Relaxed structures: Ba2Sr3Pd

Biaxial strain was applied to Ba2Sr3Pd in the (001) plane. Positive strain is tensile. Indices refer to the conventional cell of the ordered crystal (Immm). The atoms and the rest of the lattice relaxed, so that the only stress is the imposed one.

Ba2Sr3Pd (Immm), relaxed in r2SCAN+SOC (our DFT code):
{"group": "Immm", "cell": {"a": 4.502, "b": 6.046, "c": 22.514}, "sites": [["Ba", "4i", 0, 0, 0.1954], ["Pd", "2d", 0, 0.5, 0], ["Sr", "2a", 0, 0, 0], ["Sr", "4i", 0, 0, 0.4089]]}

Ba2Sr3Pd (Immm), relaxed in MS0 (VASP):
{"group": "Immm", "cell": {"a": 4.529, "b": 6.091, "c": 22.581}, "sites": [["Ba", "4i", 0, 0, 0.1958], ["Pd", "2d", 0, 0.5, 0], ["Sr", "2a", 0, 0, 0], ["Sr", "4i", 0, 0, 0.4088]]}

Ba2Sr3Pd (Immm), relaxed in HSE06 (our DFT code):
{"group": "Immm", "cell": {"a": 4.525, "b": 6.098, "c": 22.586}, "sites": [["Ba", "4i", 0, 0, 0.1956], ["Pd", "2d", 0, 0.5, 0], ["Sr", "2a", 0, 0, 0], ["Sr", "4i", 0, 0, 0.4083]]}

Ba2Sr3Pd (Immm), -0.8% biaxial strain in the (001) plane, relaxed in r2SCAN (our DFT code):
{"group": "Immm", "cell": {"a": 4.466, "b": 5.998, "c": 22.642}, "sites": [["Ba", "4i", 0, 0, 0.1953], ["Pd", "2d", 0, 0.5, 0], ["Sr", "2a", 0, 0, 0], ["Sr", "4i", 0, 0, 0.4088]]}

Ba2Sr3Pd (Immm), -0.8% biaxial strain in the (001) plane, relaxed in PBEsol (our DFT code):
{"group": "Immm", "cell": {"a": 4.353, "b": 5.9, "c": 21.871}, "sites": [["Ba", "4i", 0, 0, 0.1964], ["Pd", "2d", 0, 0.5, 0], ["Sr", "2a", 0, 0, 0], ["Sr", "4i", 0, 0, 0.4063]]}

Ba2Sr3Pd (Immm), -0.8% biaxial strain in the (001) plane, relaxed in r2SCAN+SOC (our DFT code):
{"group": "Immm", "cell": {"a": 4.466, "b": 5.998, "c": 22.638}, "sites": [["Ba", "4i", 0, 0, 0.1953], ["Pd", "2d", 0, 0.5, 0], ["Sr", "2a", 0, 0, 0], ["Sr", "4i", 0, 0, 0.4088]]}

Ba2Sr3Pd (Immm), -0.8% biaxial strain in the (001) plane, relaxed in MS0 (VASP):
{"group": "Immm", "cell": {"a": 4.493, "b": 6.042, "c": 22.701}, "sites": [["Ba", "4i", 0, 0, 0.1957], ["Pd", "2d", 0, 0.5, 0], ["Sr", "2a", 0, 0, 0], ["Sr", "4i", 0, 0, 0.4087]]}

Ba2Sr3Pd (Immm), -0.8% biaxial strain in the (001) plane, relaxed in HSE06 (our DFT code):
{"group": "Immm", "cell": {"a": 4.489, "b": 6.05, "c": 22.706}, "sites": [["Ba", "4i", 0, 0, 0.1955], ["Pd", "2d", 0, 0.5, 0], ["Sr", "2a", 0, 0, 0], ["Sr", "4i", 0, 0, 0.4082]]}

Ba2Sr3Pd (Immm), -1.6% biaxial strain in the (001) plane, relaxed in r2SCAN (our DFT code):
{"group": "Immm", "cell": {"a": 4.43, "b": 5.95, "c": 22.775}, "sites": [["Ba", "4i", 0, 0, 0.1953], ["Pd", "2d", 0, 0.5, 0], ["Sr", "2a", 0, 0, 0], ["Sr", "4i", 0, 0, 0.4087]]}

Ba2Sr3Pd (Immm), -1.6% biaxial strain in the (001) plane, relaxed in PBEsol (our DFT code):
{"group": "Immm", "cell": {"a": 4.318, "b": 5.852, "c": 21.994}, "sites": [["Ba", "4i", 0, 0, 0.1964], ["Pd", "2d", 0, 0.5, 0], ["Sr", "2a", 0, 0, 0], ["Sr", "4i", 0, 0, 0.4062]]}

Ba2Sr3Pd (Immm), -1.6% biaxial strain in the (001) plane, relaxed in r2SCAN+SOC (our DFT code):
{"group": "Immm", "cell": {"a": 4.43, "b": 5.949, "c": 22.772}, "sites": [["Ba", "4i", 0, 0, 0.1953], ["Pd", "2d", 0, 0.5, 0], ["Sr", "2a", 0, 0, 0], ["Sr", "4i", 0, 0, 0.4087]]}

Ba2Sr3Pd (Immm), -1.6% biaxial strain in the (001) plane, relaxed in MS0 (VASP):
{"group": "Immm", "cell": {"a": 4.457, "b": 5.994, "c": 22.832}, "sites": [["Ba", "4i", 0, 0, 0.1957], ["Pd", "2d", 0, 0.5, 0], ["Sr", "2a", 0, 0, 0], ["Sr", "4i", 0, 0, 0.4086]]}

Ba2Sr3Pd (Immm), -1.6% biaxial strain in the (001) plane, relaxed in HSE06 (our DFT code):
{"group": "Immm", "cell": {"a": 4.453, "b": 6.001, "c": 22.835}, "sites": [["Ba", "4i", 0, 0, 0.1955], ["Pd", "2d", 0, 0.5, 0], ["Sr", "2a", 0, 0, 0], ["Sr", "4i", 0, 0, 0.4081]]}

Ba2Sr3Pd (Immm), -2.4% biaxial strain in the (001) plane, relaxed in r2SCAN (our DFT code):
{"group": "Immm", "cell": {"a": 4.394, "b": 5.901, "c": 22.92}, "sites": [["Ba", "4i", 0, 0, 0.1953], ["Pd", "2d", 0, 0.5, 0], ["Sr", "2a", 0, 0, 0], ["Sr", "4i", 0, 0, 0.4086]]}

Ba2Sr3Pd (Immm), -2.4% biaxial strain in the (001) plane, relaxed in PBEsol (our DFT code):
{"group": "Immm", "cell": {"a": 4.282, "b": 5.805, "c": 22.128}, "sites": [["Ba", "4i", 0, 0, 0.1964], ["Pd", "2d", 0, 0.5, 0], ["Sr", "2a", 0, 0, 0], ["Sr", "4i", 0, 0, 0.4061]]}

Ba2Sr3Pd (Immm), -2.4% biaxial strain in the (001) plane, relaxed in r2SCAN+SOC (our DFT code):
{"group": "Immm", "cell": {"a": 4.394, "b": 5.901, "c": 22.915}, "sites": [["Ba", "4i", 0, 0, 0.1953], ["Pd", "2d", 0, 0.5, 0], ["Sr", "2a", 0, 0, 0], ["Sr", "4i", 0, 0, 0.4087]]}

Ba2Sr3Pd (Immm), -2.4% biaxial strain in the (001) plane, relaxed in MS0 (VASP):
{"group": "Immm", "cell": {"a": 4.421, "b": 5.945, "c": 22.971}, "sites": [["Ba", "4i", 0, 0, 0.1956], ["Pd", "2d", 0, 0.5, 0], ["Sr", "2a", 0, 0, 0], ["Sr", "4i", 0, 0, 0.4086]]}

Ba2Sr3Pd (Immm), -2.4% biaxial strain in the (001) plane, relaxed in HSE06 (our DFT code):
{"group": "Immm", "cell": {"a": 4.417, "b": 5.952, "c": 22.976}, "sites": [["Ba", "4i", 0, 0, 0.1954], ["Pd", "2d", 0, 0.5, 0], ["Sr", "2a", 0, 0, 0], ["Sr", "4i", 0, 0, 0.4081]]}

Ba2Sr3Pd (Immm), -2.4% biaxial strain in the (001) plane, other dimensions held, relaxed in r2SCAN (our DFT code):
{"group": "Immm", "cell": {"a": 4.394, "b": 5.901, "c": 22.518}, "sites": [["Ba", "4i", 0, 0, 0.1955], ["Pd", "2d", 0, 0.5, 0], ["Sr", "2a", 0, 0, 0], ["Sr", "4i", 0, 0, 0.4076]]}

Ba2Sr3Pd (Immm), -2.4% biaxial strain in the (001) plane, other dimensions held, relaxed in PBEsol (our DFT code):
{"group": "Immm", "cell": {"a": 4.282, "b": 5.805, "c": 21.755}, "sites": [["Ba", "4i", 0, 0, 0.1966], ["Pd", "2d", 0, 0.5, 0], ["Sr", "2a", 0, 0, 0], ["Sr", "4i", 0, 0, 0.4051]]}

Ba2Sr3Pd (Immm), -2.4% biaxial strain in the (001) plane, other dimensions held, relaxed in r2SCAN+SOC (our DFT code):
{"group": "Immm", "cell": {"a": 4.394, "b": 5.901, "c": 22.514}, "sites": [["Ba", "4i", 0, 0, 0.1955], ["Pd", "2d", 0, 0.5, 0], ["Sr", "2a", 0, 0, 0], ["Sr", "4i", 0, 0, 0.4076]]}

Ba2Sr3Pd (Immm), -2.4% biaxial strain in the (001) plane, other dimensions held, relaxed in MS0 (VASP):
{"group": "Immm", "cell": {"a": 4.421, "b": 5.945, "c": 22.581}, "sites": [["Ba", "4i", 0, 0, 0.1959], ["Pd", "2d", 0, 0.5, 0], ["Sr", "2a", 0, 0, 0], ["Sr", "4i", 0, 0, 0.4075]]}

Ba2Sr3Pd (Immm), -2.4% biaxial strain in the (001) plane, other dimensions held, relaxed in HSE06 (our DFT code):
{"group": "Immm", "cell": {"a": 4.417, "b": 5.952, "c": 22.587}, "sites": [["Ba", "4i", 0, 0, 0.1956], ["Pd", "2d", 0, 0.5, 0], ["Sr", "2a", 0, 0, 0], ["Sr", "4i", 0, 0, 0.4071]]}
